Relaxed structures: Nb4AsP3

One point defect at a time was put into Nb4AsP3: P vacancy (site 1 of 2); As vacancy; As-on-Nb antisite (site 2 of 3). The perfect cell has 32 atoms. Its lattice was held, and the atoms relaxed.

A neutral P vacancy (site 1 of 2) in Nb4AsP3 (C2), 32-atom cell, relaxed in PBE:
31
Lattice="2.4064 -5.7538 -4.7874 -2.4064 -5.7538 4.7874 -9.558 0 0.0338" pbc="T T T"
Nb -7.162 -5.78 -2.357
Nb -2.36 -5.776 -2.365
P -4.744 -4.855 -2.398
P 0.005 -4.807 -2.391
Nb -8.337 -8.6 -1.195
Nb -3.552 -8.603 -1.185
P -5.931 -7.692 -1.191
P -1.202 -7.675 -1.191
Nb -5.938 -2.858 -1.248
Nb -1.163 -2.844 -1.214
P -8.32 -1.936 -1.134
P -3.599 -1.935 -1.146
As -4.794 -10.574 0.036
As -9.549 -10.538 0.04
Nb -4.785 -5.782 0.015
Nb -0.006 -5.775 -0.009
As -7.16 -4.752 0.034
As -2.399 -4.775 0.022
Nb -7.179 -0.033 0.021
Nb -2.388 -0.018 0.001
Nb -6.003 -8.61 1.239
Nb -1.225 -8.598 1.225
P -8.365 -7.683 1.203
P -3.606 -7.686 1.199
Nb -3.607 -2.835 1.238
P -1.219 -1.931 1.191
Nb -8.433 -2.853 1.251
Nb -7.172 -5.786 2.412
Nb -2.391 -5.786 2.41
P -9.558 -4.815 2.425
P -4.797 -4.789 2.394

A neutral As vacancy in Nb4AsP3 (C2), 32-atom cell, relaxed in PBE:
{"group": "C2", "cell": {"a": 10.716, "b": 11.508, "c": 9.558, "beta": 116.89}, "sites": [["As", "2a", 0, 0.4174, 0], ["As", "4c", 0.0013, 0.9166, 0.251], ["Nb", "2a", 0, 0.0019, 0], ["Nb", "2b", 0, 0.0029, 0.5], ["Nb", "4c", 0.0002, 0.5004, 0.7467], ["Nb", "4c", 0.1274, 0.2474, 0.9361], ["Nb", "4c", 0.1275, 0.747, 0.1853], ["Nb", "4c", 0.1277, 0.2498, 0.4368], ["Nb", "4c", 0.1284, 0.7488, 0.6856], ["Nb", "4c", 0.2468, 0.501, 0.624], ["Nb", "4c", 0.2493, 0.0024, 0.874], ["P", "4c", 0.1218, 0.1716, 0.6824], ["P", "4c", 0.1233, 0.6661, 0.4366], ["P", "4c", 0.1235, 0.6661, 0.934], ["P", "4c", 0.1236, 0.1663, 0.1886], ["P", "4c", 0.2475, 0.4179, 0.8715], ["P", "4c", 0.2483, 0.4186, 0.3767]]}

A neutral As-on-Nb antisite (site 2 of 3) in Nb4AsP3 (C2), 32-atom cell, relaxed in PBE:
32
Lattice="2.4064 -5.7538 -4.7874 -2.4064 -5.7538 4.7874 -9.558 0 0.0338" pbc="T T T"
Nb -7.146 -5.794 -2.365
Nb -2.379 -5.828 -2.378
P -0.027 -4.839 -2.377
P -4.794 -4.833 -2.343
P -5.938 -7.701 -1.273
Nb -8.334 -8.615 -1.209
Nb -3.523 -8.636 -1.236
P -1.168 -7.699 -1.181
Nb -5.969 -2.893 -1.181
Nb -1.158 -2.854 -1.214
P -8.354 -1.944 -1.167
P -3.597 -1.925 -1.061
As -9.528 -10.573 0.023
As -4.798 -10.474 0.03
Nb -4.781 -5.821 0.002
Nb -0.003 -5.793 0.005
As -7.171 -4.82 0.034
As -2.387 -4.8 -0.02
Nb -7.167 -0.072 0.01
Nb -2.412 -0.019 0.014
Nb -1.217 -8.643 1.223
P -8.464 -7.682 1.235
P -3.489 -7.678 1.162
Nb -8.403 -2.871 1.211
P -5.985 -1.96 1.198
P -1.208 -1.925 1.182
As -5.992 -8.087 1.271
Nb -3.602 -2.875 1.263
Nb -7.181 -5.8 2.447
Nb -2.394 -5.791 2.383
P -9.577 -4.828 2.442
P -4.783 -4.837 2.408
